Relaxed structures: NaAg2

One point defect at a time was put into NaAg2: Na vacancy; H interstitial; N interstitial. The perfect cell has 24 atoms. Its lattice was held, and the atoms relaxed.

A neutral Na vacancy in NaAg2 (Fd-3m), 24-atom cell, relaxed in PBEsol (VASP):
{"group": "P-43m", "cell": {"a": 7.848}, "sites": [["Ag", "4e", 0.3753, 0.3753, 0.3753], ["Ag", "12i", 0.1264, 0.1264, 0.3773], ["Na", "3c", 0, 0.5, 0.5], ["Na", "4e", 0.2383, 0.2383, 0.7617]]}

A neutral H interstitial in NaAg2 (Fd-3m), 24-atom cell, relaxed in PBEsol (VASP):
25
Lattice="7.8479 0 0 0 -7.8479 0 0 0 -7.8479" pbc="T T T"
Na 3.915 -7.835 -7.835
Na 7.846 -3.921 -7.83
Ag 0.987 -6.864 -6.864
Ag 2.939 -4.892 -6.856
Ag 4.899 -2.917 -6.894
Ag 6.883 -0.977 -6.87
Na 5.887 -5.878 -5.878
Na 1.938 -1.952 -5.892
Ag 2.939 -6.856 -4.892
Ag 0.981 -4.907 -4.907
Ag 6.857 -2.904 -4.924
Ag 4.89 -0.946 -4.934
Na 7.846 -7.83 -3.921
Na 3.825 -3.931 -3.931
H 5.934 -3.487 -3.487
Ag 1.009 -2.955 -2.955
Ag 4.899 -6.894 -2.917
Ag 6.857 -4.924 -2.904
Ag 2.929 -0.974 -2.946
Na 1.938 -5.892 -1.952
Na 5.861 -1.905 -1.905
Ag 6.883 -6.87 -0.977
Ag 2.929 -2.946 -0.974
Ag 0.985 -0.986 -0.986
Ag 4.89 -4.934 -0.946

A neutral N interstitial in NaAg2 (Fd-3m), 24-atom cell, relaxed in PBEsol (VASP):
25
Lattice="7.8479 0 0 0 -7.8479 0 0 0 -7.8479" pbc="T T T"
Na 3.922 -0.076 -7.772
Ag 0.885 -6.871 -6.896
Ag 2.869 -4.887 -6.896
Ag 4.846 -2.969 -6.847
Ag 6.814 -1 -6.848
Na 5.796 -5.854 -5.897
Na 1.852 -1.95 -5.898
Ag 0.902 -4.905 -5.06
Ag 2.899 -6.902 -4.996
Ag 6.777 -2.93 -4.917
Ag 4.846 -1 -4.879
Na 0.002 -7.673 -3.843
Na 3.672 -4.004 -3.844
Ag 4.797 -6.87 -2.961
N 0.86 -4.866 -2.985
Ag 2.868 -0.952 -2.961
Ag 6.632 -4.904 -2.943
Ag 0.903 -2.79 -2.943
Na 5.796 -1.95 -1.994
Na 2.127 -6.129 -1.719
Ag 4.797 -4.887 -0.977
Ag 0.884 -0.952 -0.978
Ag 6.697 -6.902 -0.946
Ag 2.9 -2.852 -0.945
Na 0.002 -4.004 -0.174
